Relaxed structures: LaTi2Ir2

One point defect at a time was put into LaTi2Ir2: Ti vacancy; Ir vacancy. The perfect cell has 25 atoms. Its lattice was held, and the atoms relaxed.

LaTi2Ir2 (I4/mmm), relaxed in PBEsol:
{"group": "I4/mmm", "cell": {"a": 4.268, "c": 10.717}, "sites": [["Ir", "4e", 0, 0, 0.3764], ["La", "2a", 0, 0, 0], ["Ti", "4d", 0, 0.5, 0.25]]}

A neutral Ti vacancy in LaTi2Ir2 (I4/mmm), 25-atom cell, relaxed in r2SCAN:
{"group": "I-4", "cell": {"a": 9.616, "c": 10.836}, "sites": [["Ir", "4e", 0, 0, 0.1214], ["Ir", "8g", 0.1041, 0.7016, 0.3741], ["Ir", "8g", 0.1063, 0.7133, 0.6186], ["La", "2b", 0, 0, 0.5], ["La", "8g", 0.1002, 0.6922, 0.9939], ["Ti", "2c", 0, 0.5, 0.25], ["Ti", "8g", 0.0978, 0.1984, 0.2513], ["Ti", "8g", 0.098, 0.2051, 0.7536]]}

A neutral Ti vacancy in LaTi2Ir2 (I4/mmm), 25-atom cell, relaxed in PBEsol:
{"group": "I-4", "cell": {"a": 9.543, "c": 10.717}, "sites": [["Ir", "4e", 0, 0, 0.1217], ["Ir", "8g", 0.1039, 0.7016, 0.3744], ["Ir", "8g", 0.1052, 0.7112, 0.6187], ["La", "2b", 0, 0, 0.5], ["La", "8g", 0.0999, 0.693, 0.9947], ["Ti", "2c", 0, 0.5, 0.25], ["Ti", "8g", 0.0979, 0.2053, 0.7532], ["Ti", "8g", 0.0982, 0.1983, 0.2516]]}

A neutral Ir vacancy in LaTi2Ir2 (I4/mmm), 25-atom cell, relaxed in r2SCAN:
{"group": "I4", "cell": {"a": 9.616, "c": 10.836}, "sites": [["Ir", "2a", 0, 0, 0.5733], ["Ir", "8c", 0.0999, 0.7024, 0.074], ["Ir", "8c", 0.1016, 0.6991, 0.3242], ["La", "2a", 0, 0, 0.2035], ["La", "8c", 0.099, 0.7, 0.6989], ["Ti", "4b", 0, 0.5, 0.4491], ["Ti", "8c", 0.101, 0.2036, 0.9536], ["Ti", "8c", 0.1014, 0.2005, 0.4497]]}

A neutral Ir vacancy in LaTi2Ir2 (I4/mmm), 25-atom cell, relaxed in PBEsol:
{"group": "I4", "cell": {"a": 9.543, "c": 10.717}, "sites": [["Ir", "2a", 0, 0, 0.5787], ["Ir", "8c", 0.0995, 0.7028, 0.0742], ["Ir", "8c", 0.1013, 0.6999, 0.3241], ["La", "2a", 0, 0, 0.2027], ["La", "8c", 0.1007, 0.6982, 0.6988], ["Ti", "4b", 0, 0.5, 0.4493], ["Ti", "8c", 0.1001, 0.2014, 0.9506], ["Ti", "8c", 0.1009, 0.1998, 0.4515]]}
